Relaxed structures: CV2

A uniaxial stress strained CV2 along [100]. Positive strain is tensile. The atoms and the rest of the lattice relaxed, so that the only stress is the imposed one.

CV2 (Pbcn), relaxed in PBEsol (GPAW):
{"group": "Pbcn", "cell": {"a": 4.517, "b": 5.687, "c": 4.995}, "sites": [["C", "4c", 0, 0.373, 0.75], ["V", "8d", 0.2452, 0.118, 0.5765]]}

CV2 (Pbcn), -2% uniaxial strain along [100], relaxed in r2SCAN (VASP):
{"group": "Pbcn", "cell": {"a": 4.424, "b": 5.791, "c": 5.023}, "sites": [["C", "4c", 0, 0.3755, 0.75], ["V", "8d", 0.2399, 0.1163, 0.5759]]}

CV2 (Pbcn), -2% uniaxial strain along [100], relaxed in PBEsol (GPAW):
{"group": "Pbcn", "cell": {"a": 4.427, "b": 5.733, "c": 5.009}, "sites": [["C", "4c", 0, 0.3739, 0.75], ["V", "8d", 0.2429, 0.1175, 0.5767]]}

CV2 (Pbcn), -1% uniaxial strain along [100], relaxed in r2SCAN (VASP):
{"group": "Pbcn", "cell": {"a": 4.469, "b": 5.769, "c": 5.015}, "sites": [["C", "4c", 0, 0.3751, 0.75], ["V", "8d", 0.241, 0.1165, 0.5759]]}

CV2 (Pbcn), -1% uniaxial strain along [100], relaxed in PBEsol (GPAW):
{"group": "Pbcn", "cell": {"a": 4.472, "b": 5.711, "c": 5.001}, "sites": [["C", "4c", 0, 0.3735, 0.75], ["V", "8d", 0.2439, 0.1177, 0.5766]]}

CV2 (Pbcn), +1% uniaxial strain along [100], relaxed in r2SCAN (VASP):
{"group": "Pbcn", "cell": {"a": 4.559, "b": 5.719, "c": 5.005}, "sites": [["C", "4c", 0, 0.3741, 0.75], ["V", "8d", 0.2439, 0.1173, 0.5757]]}

CV2 (Pbcn), +1% uniaxial strain along [100], relaxed in PBEsol (GPAW):
{"group": "Pbcn", "cell": {"a": 4.563, "b": 5.663, "c": 4.989}, "sites": [["C", "4c", 0, 0.3724, 0.75], ["V", "8d", 0.2465, 0.1183, 0.5764]]}

CV2 (Pbcn), +2% uniaxial strain along [100], relaxed in r2SCAN (VASP):
{"group": "Pbcn", "cell": {"a": 4.605, "b": 5.692, "c": 5.002}, "sites": [["C", "4c", 0, 0.3735, 0.75], ["V", "8d", 0.2456, 0.1178, 0.5756]]}

CV2 (Pbcn), +2% uniaxial strain along [100], relaxed in PBEsol (GPAW):
{"group": "Pbcn", "cell": {"a": 4.608, "b": 5.639, "c": 4.985}, "sites": [["C", "4c", 0, 0.3717, 0.75], ["V", "8d", 0.2479, 0.1186, 0.5763]]}

CV2 (Pbcn), +2% uniaxial strain along [100], other dimensions held, relaxed in r2SCAN (VASP):
{"group": "Pbcn", "cell": {"a": 4.605, "b": 5.745, "c": 5.009}, "sites": [["C", "4c", 0, 0.3733, 0.75], ["V", "8d", 0.2452, 0.1173, 0.576]]}

CV2 (Pbcn), +2% uniaxial strain along [100], other dimensions held, relaxed in PBEsol (GPAW):
{"group": "Pbcn", "cell": {"a": 4.608, "b": 5.687, "c": 4.994}, "sites": [["C", "4c", 0, 0.3716, 0.75], ["V", "8d", 0.2479, 0.1184, 0.5768]]}
